Relaxed structures: C3Si2

One point defect at a time was put into C3Si2: Si vacancy (site 1 of 4); C vacancy (site 1 of 6); C vacancy (site 3 of 6). The perfect cell has 40 atoms. Its lattice was held, and the atoms relaxed.

A neutral Si vacancy (site 1 of 4) in C3Si2 (R3m), 40-atom cell, spin-polarized, relaxed in PBEsol:
{"group": "R3m", "cell": {"a": 5.982, "c": 37.523}, "sites": [["C", "3a", 0, 0, 0.0054], ["C", "3a", 0, 0, 0.1983], ["C", "3a", 0, 0, 0.239], ["C", "3a", 0, 0, 0.4081], ["C", "3a", 0, 0, 0.4494], ["C", "3a", 0, 0, 0.8506], ["C", "9b", 0, 0.5, 0.2388], ["C", "9b", 0.0032, 0.5016, 0.198], ["C", "9b", 0.0224, 0.5112, 0.0061], ["C", "9b", 0.1668, 0.3336, 0.7823], ["C", "9b", 0.1669, 0.3337, 0.7402], ["C", "9b", 0.1673, 0.3346, 0.1841], ["Si", "3a", 0, 0, 0.055], ["Si", "3a", 0, 0, 0.5908], ["Si", "3a", 0, 0, 0.8005], ["Si", "9b", 0.0007, 0.5004, 0.8007], ["Si", "9b", 0.0009, 0.5005, 0.5908], ["Si", "9b", 0.0046, 0.5023, 0.6536], ["Si", "9b", 0.167, 0.3339, 0.3882]]}

A neutral C vacancy (site 1 of 6) in C3Si2 (R3m), 40-atom cell, relaxed in PBEsol:
{"group": "R3m", "cell": {"a": 5.982, "c": 37.523}, "sites": [["C", "3a", 0, 0, 0.1971], ["C", "3a", 0, 0, 0.2374], ["C", "3a", 0, 0, 0.4067], ["C", "3a", 0, 0, 0.4492], ["C", "3a", 0, 0, 0.8508], ["C", "9b", 0.1668, 0.3337, 0.5726], ["C", "9b", 0.1669, 0.3339, 0.1839], ["C", "9b", 0.167, 0.334, 0.5316], ["C", "9b", 0.1672, 0.3343, 0.7826], ["C", "9b", 0.1672, 0.3344, 0.74], ["C", "9b", 0.1682, 0.3365, 0.3395], ["Si", "3a", 0, 0, 0.0531], ["Si", "3a", 0, 0, 0.5911], ["Si", "3a", 0, 0, 0.6547], ["Si", "3a", 0, 0, 0.8004], ["Si", "9b", 0.1669, 0.3338, 0.1337], ["Si", "9b", 0.167, 0.3341, 0.3893], ["Si", "9b", 0.1686, 0.3372, 0.9241], ["Si", "9b", 0.1698, 0.3397, 0.9872]]}

A neutral C vacancy (site 3 of 6) in C3Si2 (R3m), 40-atom cell, relaxed in PBEsol:
{"group": "R3m", "cell": {"a": 5.982, "c": 37.523}, "sites": [["C", "3a", 0, 0, 0.0072], ["C", "3a", 0, 0, 0.2426], ["C", "3a", 0, 0, 0.404], ["C", "3a", 0, 0, 0.445], ["C", "3a", 0, 0, 0.8503], ["C", "9b", 0.0005, 0.5003, 0.4076], ["C", "9b", 0.0006, 0.5003, 0.4505], ["C", "9b", 0.0041, 0.5021, 0.2394], ["C", "9b", 0.025, 0.5125, 0.1994], ["C", "9b", 0.1669, 0.3338, 0.3383], ["C", "9b", 0.218, 0.436, 0.182], ["Si", "3a", 0, 0, 0.0564], ["Si", "3a", 0, 0, 0.5925], ["Si", "3a", 0, 0, 0.6545], ["Si", "3a", 0, 0, 0.8011], ["Si", "9b", 0.006, 0.503, 0.6542], ["Si", "9b", 0.1676, 0.3351, 0.9236], ["Si", "9b", 0.1679, 0.3357, 0.3881], ["Si", "9b", 0.1714, 0.3428, 0.1331]]}
